Relaxed structures: La3Au3Zn8

One point defect at a time was put into La3Au3Zn8: Zn-on-La antisite (17-fold site); Au interstitial. The perfect cell has 28 atoms. Its lattice was held, and the atoms relaxed.

La3Au3Zn8 (P-1), relaxed in r2SCAN:
{"group": "P-1", "cell": {"a": 4.492, "b": 8.319, "c": 8.512, "alpha": 105.22, "beta": 105.3, "gamma": 105.66}, "sites": [["Au", "1h", 0.5, 0.5, 0.5], ["Au", "2i", 0.3599, 0.7049, 0.0146], ["La", "1a", 0, 0, 0], ["La", "2i", 0.0065, 0.7106, 0.3024], ["Zn", "2i", 0.185, 0.6859, 0.6835], ["Zn", "2i", 0.2809, 0.1465, 0.4153], ["Zn", "2i", 0.2903, 0.4273, 0.1534], ["Zn", "2i", 0.3523, 0.013, 0.6911]]}

La3Au3Zn8 (P-1), relaxed in PBEsol:
{"group": "P-1", "cell": {"a": 4.461, "b": 8.232, "c": 8.4, "alpha": 105.02, "beta": 105.4, "gamma": 105.72}, "sites": [["Au", "1h", 0.5, 0.5, 0.5], ["Au", "2i", 0.3604, 0.7048, 0.0159], ["La", "1a", 0, 0, 0], ["La", "2i", 0.0058, 0.71, 0.3015], ["Zn", "2i", 0.1845, 0.6854, 0.6831], ["Zn", "2i", 0.2819, 0.1466, 0.4173], ["Zn", "2i", 0.2903, 0.428, 0.1524], ["Zn", "2i", 0.352, 0.0135, 0.6899]]}

A neutral Zn-on-La antisite (17-fold site) in La3Au3Zn8 (P-1), 28-atom cell, relaxed in r2SCAN:
28
Lattice="8.0104 -2.2461 0.0066 2.9449 2.2461 7.6638 0 -8.9843 0" pbc="T T T"
Au 2.399 -6.769 0.123
La 7.907 -6.705 0.066
La 7.828 -2.293 0.068
Au 2.432 -2.21 0.11
Zn 4.799 -7.074 1.355
Zn 4.78 -1.899 1.434
Zn 2.526 -8.963 1.697
La 3.307 -4.509 2.31
Zn 1.074 -6.771 2.373
Zn 6.532 -4.436 2.444
Zn 1.155 -2.199 2.4
Zn 6.39 -8.998 2.478
Zn 8.214 -6.738 3.218
Zn 8.237 -2.242 3.259
Au 5.646 -6.673 3.817
Au 5.612 -2.294 3.926
Zn 3.056 -6.872 4.398
Zn 3.027 -2.13 4.4
Zn 10.013 -6.757 5.224
Zn 9.972 -2.246 5.249
Zn 4.541 0.009 5.159
Zn 4.563 -4.518 5.254
La 7.776 -9 5.368
La 7.8 -4.48 5.391
Zn 5.884 -6.739 6.466
Zn 5.897 -2.243 6.572
Au 8.603 -6.756 7.516
Au 8.471 -2.258 7.655

A neutral Zn-on-La antisite (17-fold site) in La3Au3Zn8 (P-1), 28-atom cell, relaxed in PBEsol:
28
Lattice="7.9245 -2.2303 -0.0089 2.8985 2.2303 7.5624 0 -8.9214 0" pbc="T T T"
La 7.833 -6.661 0.032
La 7.815 -2.266 0.039
Au 2.361 -6.721 0.134
Au 2.385 -2.198 0.104
Zn 4.791 -6.946 1.282
Zn 4.79 -1.984 1.334
Zn 2.604 -8.909 1.75
La 3.239 -4.473 2.279
Zn 6.273 -8.94 2.443
Zn 1.036 -6.721 2.354
Zn 6.44 -4.408 2.401
Zn 1.12 -2.18 2.372
Zn 8.094 -6.684 3.167
Zn 8.12 -2.225 3.218
Au 5.557 -6.624 3.773
Au 5.525 -2.288 3.861
Zn 2.976 -6.841 4.298
Zn 2.951 -2.099 4.313
Zn 4.49 0.01 5.047
Zn 9.888 -6.709 5.144
Zn 4.505 -4.488 5.175
Zn 9.84 -2.229 5.208
La 7.681 -8.93 5.3
La 7.703 -4.452 5.322
Zn 5.856 -6.689 6.406
Zn 5.822 -2.229 6.477
Au 8.5 -6.709 7.407
Au 8.353 -2.227 7.534

A neutral Au interstitial in La3Au3Zn8 (P-1), 28-atom cell, relaxed in r2SCAN:
29
Lattice="8.0104 -2.2461 0.0066 2.9449 2.2461 7.6638 0 -8.9843 0" pbc="T T T"
Au 5.679 -9.035 0.011
La 0.12 -0.178 0.013
Au 2.461 -6.776 0.152
Au 2.6 -2.273 0.17
Zn 8.03 -8.523 0.937
Zn 5.258 -6.763 1.26
Zn 5.165 -2.303 1.358
La 3.183 -4.593 2.318
Zn 1.018 -2.315 2.35
La 3.262 -0.053 2.326
Zn 6.455 -4.539 2.416
Zn 6.325 -9.104 2.7
Au 1.161 -6.996 2.97
Zn 7.986 -6.789 2.96
Zn 7.814 -2.418 3.242
Au 5.586 -6.672 3.939
Au 5.32 -2.255 4.023
Zn 2.695 -2.327 4.305
Zn 3.07 -6.678 4.64
Zn 9.83 -2.152 5.099
Zn 4.6 0.172 5.194
Zn 4.591 -4.505 5.285
La 7.787 -4.605 5.4
Zn 10.09 -6.738 5.542
La 7.721 0.038 5.551
Zn 6.014 -2.334 6.545
Zn 6.036 -6.723 6.648
La 3.075 -1.611 7.184
Au 8.515 -2.24 7.56

A neutral Au interstitial in La3Au3Zn8 (P-1), 28-atom cell, relaxed in PBEsol:
29
Lattice="7.9245 -2.2303 -0.0089 2.8985 2.2303 7.5624 0 -8.9214 0" pbc="T T T"
Au 2.529 -6.716 0.195
Au 2.609 -2.263 0.177
Zn 7.935 -8.608 0.709
Zn 5.116 -6.705 1.229
Zn 5.115 -2.275 1.317
La 3.179 -4.517 2.336
Zn 1.03 -2.287 2.343
La 3.215 -0.053 2.315
Zn 6.386 -4.502 2.376
Zn 6.271 -9.007 2.606
Au 1.14 -6.876 2.838
Zn 7.92 -6.736 2.95
Zn 7.766 -2.371 3.176
Au 5.506 -6.636 3.869
Au 5.28 -2.249 3.941
Zn 2.69 -2.286 4.31
Zn 3.005 -6.632 4.566
Zn 9.713 -2.144 5.043
Zn 4.53 0.132 5.15
La 7.69 -4.551 5.306
Zn 4.527 -4.476 5.276
La 7.634 0.034 5.433
Zn 9.961 -6.687 5.486
Zn 5.914 -2.302 6.445
Zn 5.938 -6.677 6.516
La 3 -1.584 7.197
Au 8.375 -2.219 7.445
Au 8.425 -6.734 7.551
La 3.023 1.949 7.554
